Computed properties of LaY2InN (P4/mmm)

LaY2InN was modelled from La3InN (Pm-3m) by replacing 66.7% of the La by Y in an ordered pattern.

We optimised the atoms and lattice with plane-wave PBEsol in VASP, keeping the symmetry. For comparison we relaxed it with the machine-learned potential PET-OMAD-S and r2SCAN (VASP).

Computing times, on virtual CPUs of a shared Intel Xeon server
Method | k-points | One run
PBEsol (VASP) | 8×8×8 | 2.9 min on 1 CPU
r2SCAN (VASP) | 8×8×8 | 2.8 min on 2 CPUs
HSE06 (VASP) | 6×6×6 | 6.5 min on 16 CPUs
PET-OMAD-S | n/a | under 1 s on 1 CPU
One run is the wall time to compute the 5-atom cell from scratch, at fixed geometry with those k-points, plus any analysis of its bands, orbitals and charges, which differs between methods. HSE06 (VASP) takes its exact exchange from every second k-point along each axis.

The thermal expansion is from quasi-harmonic theory to first order, for the perfect crystal. Against 85 measured crystals, PBEsol's mean coefficient was typically 8% off in insulators and 12% in metals, mostly too low, and one time in ten a quarter off or more. The phonons were computed in supercells, with k-meshes of their own and a smearing of 0.3 eV. The learned potential's expansion is only a rough guide: typically 10% off PBEsol's, and at times a third or more. A metal's electrons add a small part, which the learned potential leaves out. The heat capacity is that of harmonic phonons and any free electrons at the static lattice, with the work of expansion. Against 97 measured crystals, PBEsol's heat capacity was typically 1.5% off, and one time in ten 5% or more.

The crystal is tetragonal (P4/mmm). Its primitive cell in POSCAR format:
LaY2InN
1.0
4.8082 0 0
0 4.8082 0
0 0 5.0115
N In Y La
1 1 2 1
Direct
0.5 0.5 0.5
0 0 0
0 0.5 0.5
0.5 0 0.5
0.5 0.5 0

At 0 K, PBEsol finds no imaginary vibration at the zone centre.

Method | Formation energy (eV/atom) | Volume per atom (Å³) | Mean linear thermal expansion coefficient at 300 K (10⁻⁶/K) | Heat capacity at constant pressure at 300 K (J/(K·mol of atoms))
PBEsol | −1.033 | 23.17 | 8.61 | 23.8
PET-OMAD-S | −0.981 | 23.30 | 9.27 | 23.7
r2SCAN | −1.129 | 23.99 | n/a | n/a

It has no band gap in PBEsol, and the states at the Fermi level are mainly Y d and La d. It has none in HSE06 either.